Relaxed structures: Ga6PAs3Sb2

The amount of S in Ga6PAs3Sb2 was varied, by putting it in place of one As atom (6-fold site) in cells of 48 and 24 atoms. In each cell the atoms and the lattice relaxed.

Ga6PAs3Sb2 (Cm), relaxed in PBEsol:
{"group": "Cm", "cell": {"a": 5.556, "b": 5.326, "c": 16.43, "beta": 90.13}, "sites": [["As", "2a", 0.0922, 0.5, 0.232], ["As", "2a", 0.4269, 0, 0.7659], ["As", "2a", 0.4313, 0.5, 0.0621], ["Ga", "2a", 0.0494, 0.5, 0.6177], ["Ga", "2a", 0.0576, 0.5, 0.9213], ["Ga", "2a", 0.0859, 0, 0.2293], ["Ga", "2a", 0.4174, 0, 0.0831], ["Ga", "2a", 0.4321, 0.5, 0.7822], ["Ga", "2a", 0.4326, 0, 0.3786], ["P", "2a", 0.0936, 0, 0.9292], ["Sb", "2a", 0.0452, 0, 0.5844], ["Sb", "2a", 0.4358, 0.5, 0.4141]]}

S substituting for As (6-fold site) in Ga6PAs3Sb2 (Cm), 8.33% S, relaxed in PBEsol:
48
Lattice="5.5524 5.3403 0.0117 -5.5524 5.3403 -0.0117 -5.499 0 16.4296" pbc="T T T"
As -0.396 5.34 1.05
As 2.386 2.672 1.061
As 5.181 5.34 1.081
As 2.386 8.008 1.061
Ga -0.413 2.669 1.341
Ga -3.191 5.34 1.334
Ga 2.39 5.34 1.286
Ga -0.413 8.012 1.341
Ga -2.342 2.67 3.744
Ga 0.425 5.34 3.732
Ga -2.342 8.01 3.744
As 0.425 2.652 3.83
Ga -5.018 5.34 3.751
As -2.317 5.34 3.813
As 0.425 8.029 3.83
S 3.116 5.34 3.853
Ga -0.245 2.668 6.287
Ga -2.956 5.34 6.271
Ga 2.621 5.34 6.253
Ga -0.245 8.013 6.287
Sb -3.007 2.67 6.788
Sb -5.726 5.34 6.801
Sb -0.182 5.34 6.784
Sb -3.007 8.011 6.788
Sb -2.48 2.663 9.606
Sb -5.266 5.34 9.625
Sb 0.294 5.34 9.61
Sb -2.48 8.018 9.606
Ga -5.242 2.669 10.14
Ga -2.473 5.34 10.132
Ga -5.242 8.012 10.14
Ga -8.031 5.34 10.153
As -5.963 2.673 12.572
As -8.736 5.34 12.58
As -3.193 5.34 12.567
As -5.963 8.008 12.572
Ga -3.156 2.672 12.846
Ga -0.362 5.34 12.839
Ga -3.156 8.009 12.846
Ga -5.926 5.34 12.871
Ga -5.236 2.673 15.108
Ga -8.024 5.34 15.119
Ga -2.421 5.34 15.063
Ga -5.236 8.008 15.108
P -7.812 2.669 15.27
P -10.604 5.34 15.269
P -5.008 5.34 15.286
P -7.812 8.011 15.27

S substituting for As (6-fold site) in Ga6PAs3Sb2 (Cm), 16.7% S, relaxed in PBEsol:
24
Lattice="0 -5.3848 0 -5.5216 0 -0.0553 2.5749 2.6924 -16.3167" pbc="T T T"
As 2.223 -2.692 -15.22
As -0.476 0 -15.231
Ga -0.488 -2.692 -15.045
Ga 2.338 0 -15.047
Ga -2.612 -2.692 -12.565
Ga 0.295 0 -12.554
As 0.113 -2.692 -12.485
S -2.707 0 -12.487
Ga -3.003 0 -10.065
Ga -0.325 -2.692 -9.972
Sb -3.098 -2.692 -9.594
Sb -0.256 0 -9.561
Sb -2.457 -2.692 -6.805
Sb 0.3 0 -6.764
Ga 0.304 -2.692 -6.278
Ga -2.467 0 -6.312
As -0.541 -2.692 -3.889
As -3.293 0 -3.911
Ga -3.249 -2.692 -3.722
Ga -0.496 0 -3.679
Ga 0.203 -2.692 -1.4
Ga -2.581 0 -1.401
P -2.395 -2.692 -1.191
P -5.169 0 -1.23
